Relaxed structures: Sr2MgTeO6

In Sr2MgTeO6, one O atom in 24 (5-fold site) was replaced by S, Cl or Se. All runs used one cell of 40 atoms, in which the atoms and the lattice relaxed.

Sr2MgTeO6 (C2/m), relaxed in HSE06:
{"group": "C2/m", "cell": {"a": 9.685, "b": 5.593, "c": 5.626, "beta": 125.41}, "sites": [["Mg", "2a", 0, 0, 0], ["O", "4i", 0.2395, 0.5, 0.7882], ["O", "8j", 0.0254, 0.2593, 0.2868], ["Sr", "4i", 0.2498, 0, 0.7475], ["Te", "2d", 0, 0.5, 0.5]]}

Sr2MgTeO6 (C2/m), relaxed in HISS:
{"group": "C2/m", "cell": {"a": 9.635, "b": 5.563, "c": 5.594, "beta": 125.41}, "sites": [["Mg", "2a", 0, 0, 0], ["O", "4i", 0.2389, 0.5, 0.7841], ["O", "8j", 0.0234, 0.26, 0.2853], ["Sr", "4i", 0.2499, 0, 0.7481], ["Te", "2d", 0, 0.5, 0.5]]}

S substituting for O (5-fold site) in Sr2MgTeO6 (C2/m), 1 in 24, relaxed in HSE06:
40
Lattice="-3.261 5.599 4.5959 3.261 5.599 -4.5959 -6.6526 -5.599 -4.7589" pbc="T T T"
O -4.151 1.443 -8.06
Sr -3.325 0 -5.921
O -3.633 2.798 -5.746
Mg -1.655 2.823 -4.634
S -4.781 5.599 -3.856
O -4.766 0 -3.725
O 0.222 2.811 -3.65
Sr -5.028 -2.716 -3.567
Sr -5.028 2.716 -3.567
O -7.412 4.156 -3.464
O -7.329 -1.465 -3.447
O -2.419 -1.351 -3.369
O -2.419 1.351 -3.369
O -7.329 1.465 -3.447
Sr 0.001 5.599 -3.417
O -2.193 4.246 -3.2
O -2.193 6.952 -3.2
Te -3.352 0 -2.4
Te 1.599 2.796 -2.307
Te -3.155 5.599 -2.232
Sr -6.509 0 -1.544
O -4.312 -1.348 -1.434
O -4.312 1.348 -1.434
O 0.584 1.453 -1.398
O 0.682 4.139 -1.294
O -4.152 4.249 -1.285
O -4.152 6.949 -1.285
O 0.682 7.059 -1.294
O -6.894 2.801 -1.15
Sr -1.651 2.804 -1.177
Sr -1.651 8.394 -1.177
O -1.989 0 -1.058
O -1.827 5.599 -0.895
Mg -0.254 0 -0.14
Mg -4.916 2.776 -0.038
Mg 0.001 5.599 -0.021
O -3.039 2.788 0.945
Sr -3.349 5.599 1.115
Te -1.662 2.803 2.289
O -2.677 4.146 3.197

S substituting for O (5-fold site) in Sr2MgTeO6 (C2/m), 1 in 24, relaxed in PBEsol:
40
Lattice="-3.266 5.5951 4.6064 3.266 5.5951 -4.6064 -6.628 -5.5951 -4.745" pbc="T T T"
O -4.082 1.43 -8.03
Sr -3.287 0 -5.924
O -3.612 2.8 -5.696
Mg -1.657 2.826 -4.64
S -4.747 5.595 -3.896
O -4.737 0 -3.76
O 0.239 2.811 -3.69
Sr -5.01 -2.727 -3.548
Sr -5.01 2.727 -3.548
O -7.276 -1.457 -3.426
O -7.276 1.457 -3.426
O -7.348 4.165 -3.424
Sr 0.006 5.595 -3.408
O -2.37 1.362 -3.349
O -2.155 4.231 -3.188
O -2.155 6.959 -3.188
Te -3.339 0 -2.396
Te 1.603 2.793 -2.308
Te -3.152 5.595 -2.23
Sr -6.48 0 -1.541
O -4.328 -1.361 -1.442
O -4.328 1.361 -1.442
O 0.56 1.437 -1.41
O 0.653 4.143 -1.304
O -4.184 4.233 -1.297
O -4.184 6.957 -1.297
O 0.653 7.047 -1.304
Sr -1.645 2.802 -1.177
Sr -1.645 8.389 -1.177
O -6.878 2.795 -1.089
O -2.002 0 -1.007
O -1.839 5.595 -0.855
Mg -0.258 0 -0.13
Mg -4.923 2.769 -0.033
Mg 0.01 5.595 -0.017
O -3.027 2.784 0.916
Sr -3.354 5.595 1.124
O -5.636 4.233 1.258
Te -1.662 2.803 2.298
O -2.706 4.158 3.197

S substituting for O (5-fold site) in Sr2MgTeO6 (C2/m), 1 in 24, relaxed in r2SCAN:
40
Lattice="-3.2664 5.6052 4.6005 3.2664 5.6052 -4.6005 -6.6513 -5.6052 -4.7548" pbc="T T T"
O -4.151 1.442 -8.07
Sr -3.326 0 -5.91
O -3.607 2.807 -5.748
Mg -1.662 2.826 -4.64
S -4.794 5.605 -3.848
O -4.784 0 -3.718
Sr -5.025 -2.719 -3.564
Sr -5.025 2.719 -3.564
O 0.207 2.813 -3.646
O -7.336 -1.46 -3.452
O -7.336 1.46 -3.452
O -7.417 4.163 -3.47
O -2.425 -1.357 -3.383
O -2.425 1.357 -3.383
Sr 0.001 5.605 -3.427
O -2.197 4.245 -3.213
O -2.197 6.966 -3.213
Te -3.351 0 -2.4
Te 1.602 2.798 -2.308
Te -3.155 5.605 -2.233
Sr -6.512 0 -1.527
O -4.304 -1.354 -1.419
O -4.304 1.354 -1.419
O 0.59 1.45 -1.387
O 0.694 4.148 -1.282
O -4.147 4.248 -1.273
O -4.147 6.963 -1.273
O 0.694 7.062 -1.282
Sr -1.655 2.807 -1.174
Sr -1.655 8.404 -1.174
O -1.973 0 -1.065
O -6.873 2.799 -1.147
O -1.811 5.605 -0.903
Mg -0.252 0 -0.139
Mg -4.928 2.779 -0.039
Mg 0.006 5.605 -0.016
O -3.059 2.792 0.955
Sr -3.346 5.605 1.115
Te -1.664 2.807 2.292
O -2.676 4.155 3.213

S substituting for O (5-fold site) in Sr2MgTeO6 (C2/m), 1 in 24, relaxed in HISS:
40
Lattice="-3.2439 5.5702 4.5694 3.2439 5.5702 -4.5694 -6.6199 -5.5702 -4.7329" pbc="T T T"
O -4.147 1.441 -8.023
Sr -3.315 0 -5.88
O -3.609 2.788 -5.732
Mg -1.65 2.808 -4.61
S -4.764 5.57 -3.817
O -4.752 0 -3.685
O 0.213 2.796 -3.611
Sr -5.003 -2.697 -3.55
Sr -5.003 2.697 -3.55
O -7.391 4.129 -3.454
O -7.307 -1.46 -3.433
O -2.424 -1.339 -3.36
O -2.424 1.339 -3.36
O -7.307 1.46 -3.433
Sr 0.001 5.57 -3.403
O -2.194 4.228 -3.188
O -2.194 6.913 -3.188
Te -3.336 0 -2.388
Te 1.591 2.781 -2.294
Te -3.139 5.57 -2.222
Sr -6.48 0 -1.529
O -4.276 -1.336 -1.42
O -4.276 1.336 -1.42
O 0.595 1.451 -1.383
O 0.696 4.114 -1.28
O -4.114 4.231 -1.272
O -4.114 6.909 -1.272
O 0.696 7.026 -1.28
O -6.853 2.782 -1.163
Sr -1.646 2.79 -1.169
Sr -1.646 8.351 -1.169
O -1.97 0 -1.074
O -1.809 5.57 -0.909
Mg -0.252 0 -0.141
Mg -4.894 2.762 -0.04
Mg 0.001 5.57 -0.019
O -3.031 2.774 0.958
Sr -3.329 5.57 1.105
Te -1.653 2.789 2.276
O -2.649 4.12 3.186

Cl substituting for O (5-fold site) in Sr2MgTeO6 (C2/m), 1 in 24, spin-polarized, relaxed in HSE06:
40
Lattice="-3.2714 5.618 4.6149 3.2714 5.618 -4.6149 -6.6947 -5.618 -4.7927" pbc="T T T"
O -4.127 1.45 -8.067
Sr -3.329 0 -5.919
O -0.996 1.395 -5.934
O -3.718 2.853 -5.737
Mg -6.668 0 -4.802
Mg -1.646 2.837 -4.652
Cl -4.945 5.618 -4.028
O -4.783 0 -3.76
O 0.277 2.827 -3.708
Sr -5.044 -2.729 -3.544
Sr -5.044 2.729 -3.544
O -7.398 4.168 -3.452
O -7.336 -1.47 -3.447
O -2.427 -1.349 -3.37
O -2.427 1.349 -3.37
O -7.336 1.47 -3.447
Sr -0.003 5.618 -3.428
O -2.16 4.219 -3.241
O -2.16 7.017 -3.241
Te -3.377 0 -2.415
Te 1.61 2.803 -2.317
Te -3.124 5.618 -2.199
Sr -6.525 0 -1.558
O -4.353 -1.345 -1.465
O -4.353 1.345 -1.465
O 0.538 1.464 -1.455
O -4.268 4.223 -1.319
O 0.666 4.154 -1.326
O 0.666 7.082 -1.326
Sr -1.643 2.809 -1.205
Sr -1.643 8.427 -1.205
O -6.989 2.765 -1.122
O -2.036 0 -1.046
O -1.832 5.618 -0.84
Mg -0.309 0 -0.18
Mg -4.917 2.781 -0.037
O -2.994 2.791 0.907
Sr -3.379 5.618 1.132
Te -1.661 2.815 2.298
O -2.734 4.154 3.16

Cl substituting for O (5-fold site) in Sr2MgTeO6 (C2/m), 1 in 24, spin-polarized, relaxed in PBEsol:
40
Lattice="-3.2741 5.6144 4.6237 3.2741 5.6144 -4.6237 -6.6621 -5.6144 -4.7747" pbc="T T T"
O -4.054 1.435 -8.043
O -1.033 1.403 -5.967
Sr -3.303 0 -5.918
O -3.68 2.851 -5.688
Mg -6.624 0 -4.78
Mg -1.659 2.835 -4.663
Cl -4.881 5.614 -4.027
O -4.756 0 -3.784
O 0.286 2.821 -3.738
Sr -5.019 -2.738 -3.524
Sr -5.019 2.738 -3.524
O -7.274 -1.462 -3.423
O -2.377 1.361 -3.353
O -7.274 1.462 -3.423
O -7.328 4.179 -3.419
Sr -0.008 5.614 -3.428
O -2.146 4.209 -3.24
O -2.146 7.02 -3.24
Te -3.357 0 -2.408
Te 1.617 2.801 -2.318
Te -3.119 5.614 -2.187
O -4.357 -1.359 -1.463
Sr -6.493 0 -1.545
O -4.357 1.359 -1.463
O 0.529 1.448 -1.45
O -4.307 4.211 -1.344
O 0.645 4.162 -1.338
O 0.645 7.067 -1.338
Sr -1.633 2.804 -1.208
Sr -1.633 8.424 -1.208
O -6.954 2.763 -1.064
O -2.034 0 -1.001
O -1.829 5.614 -0.793
Mg -0.302 0 -0.16
Mg -4.933 2.78 -0.039
O -2.989 2.793 0.886
Sr -3.373 5.614 1.153
O -5.651 4.254 1.271
Te -1.657 2.813 2.305
O -2.745 4.167 3.174

Cl substituting for O (5-fold site) in Sr2MgTeO6 (C2/m), 1 in 24, spin-polarized, relaxed in r2SCAN:
40
Lattice="-3.2779 5.624 4.6216 3.2779 5.624 -4.6216 -6.6858 -5.624 -4.7838" pbc="T T T"
O -4.117 1.447 -8.075
Sr -3.322 0 -5.912
O -0.987 1.402 -5.93
O -3.681 2.857 -5.734
Mg -6.653 0 -4.788
Mg -1.657 2.84 -4.658
Cl -4.942 5.624 -4.01
O -4.794 0 -3.753
O 0.263 2.828 -3.704
Sr -5.035 -2.733 -3.541
Sr -5.035 2.733 -3.541
O -7.395 4.177 -3.454
O -7.333 -1.466 -3.446
O -2.427 -1.355 -3.38
O -2.427 1.355 -3.38
O -7.333 1.466 -3.446
Sr 0 5.624 -3.438
O -2.164 4.219 -3.253
O -2.164 7.029 -3.253
Te -3.373 0 -2.413
Te 1.615 2.806 -2.319
Te -3.118 5.624 -2.196
Sr -6.523 0 -1.536
O -4.343 -1.352 -1.448
O -4.343 1.352 -1.448
O 0.549 1.46 -1.44
O -4.265 4.222 -1.308
O 0.679 4.163 -1.315
O 0.679 7.085 -1.315
Sr -1.646 2.81 -1.199
Sr -1.646 8.438 -1.199
O -6.959 2.767 -1.113
O -2.019 0 -1.049
O -1.812 5.624 -0.841
Mg -0.304 0 -0.177
Mg -4.935 2.784 -0.037
O -3.015 2.796 0.917
Sr -3.376 5.624 1.134
Te -1.663 2.818 2.302
O -2.729 4.164 3.182

Cl substituting for O (5-fold site) in Sr2MgTeO6 (C2/m), 1 in 24, spin-polarized, relaxed in HISS:
40
Lattice="-3.2544 5.5868 4.5883 3.2544 5.5868 -4.5883 -6.6651 -5.5868 -4.7686" pbc="T T T"
O -4.127 1.446 -8.031
Sr -3.316 0 -5.885
O -0.967 1.382 -5.89
O -3.697 2.837 -5.724
Mg -6.64 0 -4.777
Mg -1.641 2.823 -4.625
Cl -4.939 5.587 -3.999
O -4.767 0 -3.725
O 0.269 2.813 -3.67
Sr -5.022 -2.712 -3.531
Sr -5.022 2.712 -3.531
O -7.318 -1.465 -3.436
O -2.434 -1.337 -3.36
O -2.434 1.337 -3.36
O -7.318 1.465 -3.435
O -7.382 4.141 -3.443
Sr 0.003 5.587 -3.41
O -2.153 4.201 -3.221
O -2.153 6.973 -3.221
Te -3.365 0 -2.404
Te 1.601 2.787 -2.304
Te -3.106 5.587 -2.193
O -4.323 -1.333 -1.454
Sr -6.5 0 -1.546
O -4.323 1.333 -1.454
O 0.546 1.459 -1.442
O 0.678 4.126 -1.311
O -4.221 4.205 -1.301
O 0.678 7.048 -1.311
Sr -1.64 2.793 -1.194
Sr -1.64 8.381 -1.194
O -2.022 0 -1.061
O -6.951 2.749 -1.136
O -1.82 5.587 -0.855
Mg -0.31 0 -0.186
Mg -4.895 2.764 -0.036
O -2.986 2.774 0.918
Sr -3.364 5.587 1.118
Te -1.654 2.8 2.284
O -2.708 4.127 3.146

Se substituting for O (5-fold site) in Sr2MgTeO6 (C2/m), 1 in 24, relaxed in HSE06:
40
Lattice="-3.2623 5.6032 4.6001 3.2623 5.6032 -4.6001 -6.7365 -5.6032 -4.8208" pbc="T T T"
O -4.268 1.439 -8.144
Sr -3.393 0 -5.967
O -3.719 2.786 -5.825
Mg -1.66 2.832 -4.642
Se -4.843 5.603 -3.928
O -4.825 0 -3.764
O 0.208 2.81 -3.659
Sr -5.102 -2.669 -3.628
Sr -5.102 2.669 -3.628
O -7.413 -1.47 -3.515
O -7.413 1.47 -3.515
O -7.531 4.164 -3.544
O -2.473 -1.354 -3.405
O -2.473 1.354 -3.405
Sr -0.004 5.603 -3.413
O -2.18 4.248 -3.188
O -2.18 6.958 -3.188
Te -3.397 0 -2.432
Te 1.589 2.798 -2.315
Te -3.154 5.603 -2.222
Sr -6.547 0 -1.659
O -4.368 -1.349 -1.474
O -4.368 1.349 -1.474
O 0.561 1.453 -1.418
O 0.674 4.14 -1.29
O -4.152 4.251 -1.272
O -4.152 6.955 -1.272
O 0.674 7.066 -1.29
O -6.981 2.817 -1.225
Sr -1.667 2.81 -1.182
Sr -1.667 8.397 -1.182
O -2.036 0 -1.089
O -1.833 5.603 -0.883
Mg -0.311 0 -0.168
Mg -4.922 2.771 -0.042
Mg -0.015 5.603 -0.035
O -3.054 2.793 0.941
Sr -3.385 5.603 1.1
Te -1.673 2.805 2.285
O -2.701 4.15 3.182

Se substituting for O (5-fold site) in Sr2MgTeO6 (C2/m), 1 in 24, relaxed in PBEsol:
40
Lattice="-3.2708 5.6019 4.6139 3.2708 5.6019 -4.6139 -6.6956 -5.6019 -4.7939" pbc="T T T"
O -4.172 1.427 -8.093
Sr -3.33 0 -5.966
O -3.674 2.792 -5.759
Mg -1.669 2.837 -4.652
Se -4.794 5.602 -3.972
O -4.787 0 -3.793
O 0.23 2.814 -3.698
Sr -5.071 -2.686 -3.597
Sr -5.071 2.686 -3.597
O -7.345 -1.465 -3.481
O -7.345 1.465 -3.481
O -7.442 4.175 -3.479
O -2.413 1.364 -3.377
Sr 0.003 5.602 -3.402
O -2.138 4.235 -3.173
O -2.138 6.969 -3.173
Te -3.375 0 -2.423
Te 1.597 2.796 -2.315
Te -3.148 5.602 -2.217
Sr -6.502 0 -1.65
O -4.374 -1.363 -1.477
O -4.374 1.363 -1.477
O 0.539 1.438 -1.429
O 0.65 4.143 -1.297
O -4.187 4.238 -1.282
O -4.187 6.965 -1.282
O 0.65 7.061 -1.297
Sr -1.659 2.808 -1.178
Sr -1.659 8.396 -1.178
O -6.945 2.809 -1.145
O -2.046 0 -1.028
O -1.844 5.602 -0.839
Mg -0.317 0 -0.152
Mg -4.94 2.765 -0.038
Mg 0.001 5.602 -0.029
O -3.04 2.788 0.916
Sr -3.389 5.602 1.113
O -5.684 4.238 1.237
Te -1.673 2.806 2.299
O -2.731 4.164 3.185

Se substituting for O (5-fold site) in Sr2MgTeO6 (C2/m), 1 in 24, relaxed in r2SCAN:
40
Lattice="-3.2692 5.6112 4.6068 3.2692 5.6112 -4.6068 -6.7257 -5.6112 -4.8101" pbc="T T T"
O -4.253 1.439 -8.145
Sr -3.385 0 -5.951
O -3.678 2.798 -5.82
Mg -1.672 2.835 -4.651
Se -4.848 5.611 -3.919
O -4.838 0 -3.755
O 0.196 2.815 -3.654
Sr -5.092 -2.677 -3.617
Sr -5.092 2.677 -3.617
O -7.411 -1.466 -3.513
O -7.411 1.466 -3.513
O -7.522 4.172 -3.538
O -2.475 -1.359 -3.417
O -2.475 1.359 -3.417
Sr -0.004 5.611 -3.425
O -2.18 4.248 -3.199
O -2.18 6.974 -3.199
Te -3.393 0 -2.429
Te 1.594 2.801 -2.317
Te -3.15 5.611 -2.221
Sr -6.544 0 -1.637
O -4.355 -1.355 -1.455
O -4.355 1.355 -1.455
O 0.568 1.452 -1.407
O 0.692 4.15 -1.277
O -4.146 4.252 -1.259
O -4.146 6.971 -1.259
O 0.692 7.072 -1.277
O -6.947 2.813 -1.213
Sr -1.67 2.812 -1.177
Sr -1.67 8.41 -1.177
O -2.016 0 -1.094
O -1.814 5.611 -0.889
Mg -0.308 0 -0.164
Mg -4.942 2.776 -0.044
Mg -0.004 5.611 -0.028
O -3.073 2.797 0.952
Sr -3.379 5.611 1.104
Te -1.675 2.81 2.29
O -2.701 4.159 3.2

Se substituting for O (5-fold site) in Sr2MgTeO6 (C2/m), 1 in 24, relaxed in HISS:
40
Lattice="-3.2452 5.5747 4.5739 3.2452 5.5747 -4.5739 -6.7021 -5.5747 -4.7941" pbc="T T T"
O -4.262 1.438 -8.107
Sr -3.384 0 -5.924
O -3.692 2.777 -5.81
Mg -1.658 2.816 -4.62
Se -4.826 5.575 -3.885
O -4.809 0 -3.725
Sr -5.076 -2.651 -3.611
Sr -5.076 2.651 -3.611
O 0.199 2.796 -3.619
O -7.39 -1.464 -3.499
O -7.39 1.464 -3.499
O -7.507 4.137 -3.533
O -2.479 -1.341 -3.397
O -2.479 1.341 -3.397
Sr -0.004 5.575 -3.4
O -2.18 4.231 -3.176
O -2.18 6.919 -3.176
Te -3.382 0 -2.419
Te 1.581 2.783 -2.302
Te -3.135 5.575 -2.212
Sr -6.519 0 -1.641
O -4.332 -1.337 -1.46
O -4.332 1.337 -1.46
O 0.573 1.451 -1.402
O 0.691 4.115 -1.276
O -4.111 4.234 -1.257
O -4.111 6.915 -1.257
O 0.691 7.034 -1.276
O -6.938 2.798 -1.237
Sr -1.662 2.795 -1.173
Sr -1.662 8.355 -1.173
O -2.016 0 -1.105
O -1.813 5.575 -0.897
Mg -0.307 0 -0.169
Mg -4.903 2.759 -0.046
Mg -0.013 5.575 -0.032
O -3.046 2.779 0.954
Sr -3.364 5.575 1.091
Te -1.664 2.791 2.272
O -2.673 4.124 3.172
